Relaxed structures: CaAs2

In CaAs2, one As atom in 16 (7-fold site) was replaced by Si, Ge or Te. All runs used one cell of 24 atoms, in which the atoms and the lattice relaxed.

Si substituting for As (7-fold site) in CaAs2 (Pnma), 1 in 16, spin-polarized, relaxed in r2SCAN:
24
Lattice="0 -7.4859 0 6.9464 -3.743 0.0318 0.0485 3.743 10.6542" pbc="T T T"
As 2.472 -8.423 0.959
As 2.472 -4.677 0.959
Ca 5.588 -8.425 1.297
Ca 5.588 -4.675 1.297
As 1.067 -6.55 1.84
As 1.067 -2.807 1.849
As 4.586 -2.807 3.534
Si 4.586 -6.55 3.563
Ca 2.177 -4.694 4.051
Ca 2.177 -0.92 4.051
As 5.96 -8.372 4.367
As 5.96 -4.728 4.367
As 1.018 -2.807 6.278
As 1.066 0.936 6.275
Ca 4.889 -2.807 6.628
Ca 4.827 -6.55 6.656
As 2.435 -4.659 7.189
As 2.435 -0.955 7.189
As 5.904 -4.674 8.843
As 5.904 -0.941 8.843
Ca 1.38 -2.807 9.376
Ca 1.387 0.936 9.369
As 4.495 -2.807 9.726
As 4.497 0.936 9.727

Si substituting for As (7-fold site) in CaAs2 (Pnma), 1 in 16, spin-polarized, relaxed in PBEsol:
24
Lattice="0 -7.4759 0 6.7778 -3.7379 0.0263 0.04 3.7379 10.4215" pbc="T T T"
As 2.497 -8.413 0.907
As 2.497 -4.67 0.907
Ca 5.544 -8.416 1.252
Ca 5.544 -4.667 1.252
As 1.099 -6.541 1.837
As 1.092 -2.803 1.843
Si 4.529 -6.541 3.428
As 4.533 -2.803 3.419
Ca 2.209 -4.683 3.974
Ca 2.209 -0.924 3.974
As 5.893 -8.354 4.309
As 5.893 -4.729 4.309
As 0.895 -2.803 6.096
As 0.959 0.934 6.085
Ca 4.609 -6.541 6.497
Ca 4.679 -2.803 6.478
As 2.31 -4.648 7.059
As 2.31 -0.959 7.059
As 5.699 -4.668 8.619
As 5.699 -0.938 8.619
Ca 1.259 -2.803 9.182
Ca 1.263 0.934 9.168
As 4.297 -2.803 9.551
As 4.295 0.934 9.551

Ge substituting for As (7-fold site) in CaAs2 (Pnma), 1 in 16, spin-polarized, relaxed in r2SCAN:
24
Lattice="0 -7.5097 0 6.948 -3.7549 0.0272 0.0415 3.7549 10.6476" pbc="T T T"
As 2.478 -8.45 0.96
As 2.478 -4.692 0.96
Ca 5.602 -8.458 1.291
Ca 5.602 -4.684 1.291
As 1.074 -6.571 1.839
As 1.07 -2.816 1.844
Ge 4.527 -6.571 3.507
As 4.593 -2.816 3.536
Ca 2.158 -4.697 4.055
Ca 2.158 -0.936 4.055
As 5.964 -8.422 4.369
As 5.964 -4.72 4.369
As 1.016 -2.816 6.281
As 1.059 0.939 6.272
Ca 4.828 -6.571 6.64
Ca 4.882 -2.816 6.623
As 2.432 -4.676 7.185
As 2.432 -0.957 7.185
As 5.901 -4.69 8.835
As 5.901 -0.942 8.835
Ca 1.38 -2.816 9.371
Ca 1.382 0.939 9.362
As 4.497 -2.816 9.718
As 4.494 0.939 9.716

Ge substituting for As (7-fold site) in CaAs2 (Pnma), 1 in 16, spin-polarized, relaxed in PBEsol:
24
Lattice="0 -7.5021 0 6.7763 -3.7511 0.0179 0.0272 3.7511 10.4164" pbc="T T T"
As 2.504 -8.442 0.904
As 2.504 -4.686 0.904
Ca 5.561 -8.454 1.246
Ca 5.561 -4.674 1.246
As 1.11 -6.564 1.837
As 1.098 -2.813 1.835
Ge 4.466 -6.564 3.367
As 4.536 -2.813 3.419
Ca 2.188 -4.684 3.976
Ca 2.188 -0.942 3.976
As 5.889 -8.407 4.314
As 5.889 -4.722 4.314
As 0.886 -2.813 6.095
As 0.942 0.938 6.073
Ca 4.599 -6.564 6.486
Ca 4.659 -2.813 6.477
As 2.297 -4.667 7.052
As 2.297 -0.959 7.052
As 5.689 -4.687 8.61
As 5.689 -0.94 8.61
Ca 1.253 -2.813 9.174
Ca 1.251 0.938 9.158
As 4.296 -2.813 9.547
As 4.288 0.938 9.543

Te substituting for As (7-fold site) in CaAs2 (Pnma), 1 in 16, relaxed in r2SCAN:
24
Lattice="0 -7.6872 0 6.9611 -3.8436 0.0137 0.0206 3.8436 10.5964" pbc="T T T"
As 2.523 -8.66 0.866
As 2.523 -4.793 0.866
Ca 5.694 -8.707 1.291
Ca 5.694 -4.745 1.291
As 1.171 -6.726 1.749
As 1.14 -2.883 1.736
Te 4.549 -6.726 3.477
As 4.631 -2.883 3.531
Ca 2.098 -4.754 3.973
Ca 2.098 -1.011 3.973
As 6.076 -8.818 4.52
As 6.076 -4.635 4.52
As 0.975 -2.883 6.213
As 0.906 0.961 6.181
Ca 4.834 -6.726 6.678
Ca 4.756 -2.883 6.676
As 2.353 -4.788 7.043
As 2.353 -0.977 7.043
As 5.843 -4.806 8.849
As 5.843 -0.96 8.849
Ca 1.334 0.961 9.249
Ca 1.363 -2.883 9.271
As 4.482 -2.883 9.747
As 4.463 0.961 9.727

Te substituting for As (7-fold site) in CaAs2 (Pnma), 1 in 16, relaxed in PBEsol:
24
Lattice="0 -7.6509 0 6.8098 -3.8254 0.0192 0.0289 3.8254 10.3863" pbc="T T T"
As 2.534 -8.618 0.829
As 2.534 -4.771 0.829
Ca 5.639 -8.668 1.259
Ca 5.639 -4.721 1.259
As 1.155 -2.869 1.739
As 1.188 -6.695 1.762
Te 4.479 -6.695 3.351
As 4.557 -2.869 3.427
Ca 2.125 -4.725 3.917
Ca 2.125 -1.013 3.917
As 6.001 -8.76 4.451
As 6.001 -4.629 4.451
As 0.846 0.956 6.041
As 0.892 -2.869 6.074
Ca 4.652 -6.695 6.522
Ca 4.608 -2.869 6.527
As 2.278 -4.76 6.959
As 2.278 -0.978 6.959
As 5.687 -4.785 8.634
As 5.687 -0.953 8.634
Ca 1.271 -2.869 9.107
Ca 1.24 0.956 9.081
As 4.337 -2.869 9.58
As 4.311 0.956 9.558
